Relaxed structures: WP2

One point defect at a time was put into WP2: P-on-W antisite; W interstitial; Cu interstitial. The perfect cell has 36 atoms. Its lattice was held, and the atoms relaxed.

A neutral P-on-W antisite in WP2 (C2/m), 36-atom cell, relaxed in r2SCAN:
36
Lattice="0.5867 4.7847 6.5207 0.5867 -4.7847 6.5207 8.4826 0 -0.0005" pbc="T T T"
P 3.105 0 0.693
P 1.017 0 1.804
P 1.38 -1.708 3.079
P 5.541 0 3.087
P 1.38 1.708 3.079
P 3.517 -1.63 3.426
P 7.638 0 3.431
P 3.517 1.63 3.426
W 8.459 -1.581 5.117
W 8.459 1.581 5.117
W 4.225 -3.2 5.184
W 4.198 0 5.15
W 4.225 3.2 5.184
P 1.773 0 5.808
P 1.769 -3.128 5.851
P 6.02 -1.607 5.877
P 6.02 1.607 5.877
P 1.769 3.128 5.851
P 7.848 -3.123 7.059
P 7.812 0 7.123
P 7.848 3.123 7.059
P 3.607 -1.575 7.159
P 3.607 1.575 7.159
W 5.417 -3.146 7.847
W 1.151 -1.525 7.829
W 1.151 1.525 7.829
W 5.417 3.146 7.847
W 5.394 0 7.86
P 6.155 -1.58 9.626
P 1.914 0 9.633
P 6.155 1.58 9.626
P 8.308 -1.558 9.941
P 8.308 1.558 9.941
P 4.067 0 9.957
W 9.041 0 11.776
P 6.597 0 12.421

A neutral P-on-W antisite in WP2 (C2/m), 36-atom cell, relaxed in PBEsol:
36
Lattice="0.588 4.7211 6.5014 0.588 -4.7211 6.5014 8.457 0 0.0036" pbc="T T T"
P 3.071 0 0.683
P 0.968 0 1.761
P 1.369 -1.69 3.079
P 5.521 0 3.085
P 1.369 1.69 3.079
P 3.508 -1.605 3.41
P 7.63 0 3.412
P 3.508 1.605 3.41
W 8.439 -1.567 5.114
W 4.191 0 5.141
W 8.439 1.567 5.114
W 4.218 -3.158 5.172
W 4.218 3.158 5.172
P 1.789 -3.096 5.83
P 6.019 -1.583 5.848
P 1.786 0 5.785
P 6.019 1.583 5.848
P 1.789 3.096 5.83
P 7.82 -3.097 7.072
P 7.778 0 7.117
P 7.82 3.097 7.072
P 3.586 -1.558 7.151
P 3.586 1.558 7.151
W 5.404 -3.109 7.824
W 1.152 -1.508 7.806
W 5.38 0 7.836
W 1.152 1.508 7.806
W 5.404 3.109 7.824
P 6.138 -1.56 9.602
P 1.907 0 9.609
P 6.138 1.56 9.602
P 8.294 -1.535 9.913
P 4.064 0 9.92
P 8.294 1.535 9.913
W 9.023 0 11.745
P 6.601 0 12.378

A neutral W interstitial in WP2 (C2/m), 36-atom cell, relaxed in r2SCAN:
37
Lattice="0.5867 4.7847 6.5207 0.5867 -4.7847 6.5207 8.4826 0 -0.0005" pbc="T T T"
P 3 -0.037 0.671
W 0.63 -0.142 1.365
W 7.187 1.595 2.618
P 1.322 1.595 3.025
P 1.37 -1.644 3.105
P 5.472 -0.014 3.107
P 3.507 -1.627 3.448
P 7.768 -0.364 3.443
P 3.491 1.595 3.447
W 4.237 -3.19 5.194
W 8.495 -1.635 5.222
W 4.201 -0.016 5.189
W 8.492 1.595 5.18
W 4.201 3.206 5.189
P 1.777 0.008 5.843
P 5.992 1.595 5.833
P 1.777 3.182 5.843
P 6.027 -1.584 5.933
P 1.825 -3.19 5.961
P 7.752 -3.19 6.905
P 7.85 0.052 7.126
P 7.85 3.138 7.126
P 3.586 -1.558 7.192
P 3.61 1.595 7.187
W 5.297 -3.19 7.789
W 1.216 -1.453 7.885
W 5.394 0.022 7.859
W 1.178 1.595 7.874
W 5.394 3.167 7.859
P 6.059 -1.581 9.628
P 1.956 0.049 9.626
P 6.165 1.595 9.623
P 8.336 1.595 9.931
P 8.355 -1.231 9.963
P 4.094 0.032 9.969
W 9.082 0.04 11.743
P 6.614 -0.011 12.453

A neutral W interstitial in WP2 (C2/m), 36-atom cell, relaxed in PBEsol:
37
Lattice="0.588 4.7211 6.5014 0.588 -4.7211 6.5014 8.457 0 0.0036" pbc="T T T"
P 2.981 -0.032 0.681
W 0.617 -0.121 1.357
W 7.165 1.574 2.64
P 1.307 1.574 3.036
P 1.367 -1.621 3.098
P 5.446 -0.025 3.107
P 3.503 -1.609 3.432
P 7.727 -0.406 3.428
P 3.479 1.574 3.432
W 4.236 -3.147 5.183
W 8.486 -1.618 5.221
W 4.19 -0.019 5.179
W 8.464 1.574 5.167
W 4.19 3.166 5.179
P 1.787 0.011 5.817
P 5.993 1.574 5.786
P 1.787 3.136 5.817
P 1.851 -3.147 5.929
P 6.029 -1.558 5.904
P 7.729 -3.147 6.904
P 7.815 0.049 7.119
P 7.815 3.098 7.119
P 3.569 -1.542 7.183
P 3.588 1.574 7.18
W 5.298 -3.147 7.776
W 5.381 0.024 7.833
W 1.179 1.574 7.842
W 5.381 3.123 7.833
W 1.205 -1.453 7.858
P 6.034 -1.549 9.608
P 1.955 0.048 9.6
P 6.152 1.574 9.596
P 8.315 -1.167 9.929
P 4.091 0.035 9.933
P 8.324 1.574 9.894
W 9.074 0.045 11.722
P 6.617 -0.016 12.405

A neutral Cu interstitial in WP2 (C2/m), 36-atom cell, relaxed in r2SCAN:
37
Lattice="0.5867 4.7847 6.5207 0.5867 -4.7847 6.5207 8.4826 0 -0.0005" pbc="T T T"
P 3.006 -0.018 0.658
W 0.583 -0.04 1.375
Cu 7.038 1.595 2.522
P 1.362 -1.623 3.092
P 5.535 -0.093 3.12
P 1.34 1.595 3.101
P 3.501 -1.616 3.435
P 3.477 1.595 3.428
P 7.736 -0.2 3.464
W 4.254 -3.19 5.177
W 8.507 -1.616 5.197
W 4.223 0.004 5.17
W 8.483 1.595 5.167
W 4.223 3.186 5.17
P 6.019 -1.591 5.907
P 1.787 0 5.861
P 6.023 1.595 5.878
P 1.787 3.19 5.861
P 1.838 -3.19 5.969
P 7.781 -3.19 6.903
P 3.592 -1.577 7.179
P 7.854 0.016 7.174
P 3.599 1.595 7.16
P 7.854 3.174 7.174
W 5.33 -3.19 7.842
W 1.17 -1.555 7.896
W 5.402 0.02 7.856
W 1.159 1.595 7.869
W 5.402 3.169 7.856
P 6.122 -1.501 9.641
P 1.949 0.028 9.613
P 6.174 1.595 9.621
P 8.339 1.595 9.935
P 8.323 -1.395 9.984
P 4.088 0.021 9.955
W 9.094 0.021 11.718
P 6.606 -0.004 12.428

A neutral Cu interstitial in WP2 (C2/m), 36-atom cell, relaxed in PBEsol:
37
Lattice="0.588 4.7211 6.5014 0.588 -4.7211 6.5014 8.457 0 0.0036" pbc="T T T"
P 2.983 -0.016 0.668
W 0.576 -0.035 1.367
Cu 7.018 1.574 2.537
P 1.355 -1.604 3.085
P 5.512 -0.098 3.118
P 1.334 1.574 3.094
P 3.495 -1.595 3.422
P 3.475 1.574 3.416
P 7.72 -0.22 3.456
W 8.455 1.574 5.149
W 4.246 -3.147 5.167
W 8.491 -1.599 5.192
W 4.213 0.002 5.161
W 4.213 3.146 5.161
P 1.799 0.002 5.836
P 6.022 1.574 5.846
P 1.799 3.145 5.836
P 1.854 -3.147 5.932
P 6.021 -1.565 5.881
P 7.752 -3.147 6.901
P 3.571 -1.558 7.169
P 7.816 0.016 7.163
P 3.573 1.574 7.151
P 7.816 3.131 7.163
W 5.326 -3.147 7.823
W 5.387 0.021 7.83
W 1.156 1.574 7.84
W 5.387 3.127 7.83
W 1.164 -1.539 7.868
P 6.1 -1.475 9.619
P 1.943 0.031 9.587
P 6.155 1.574 9.597
P 4.083 0.022 9.924
P 8.321 1.574 9.906
P 8.308 -1.354 9.957
W 9.079 0.025 11.693
P 6.609 -0.009 12.382
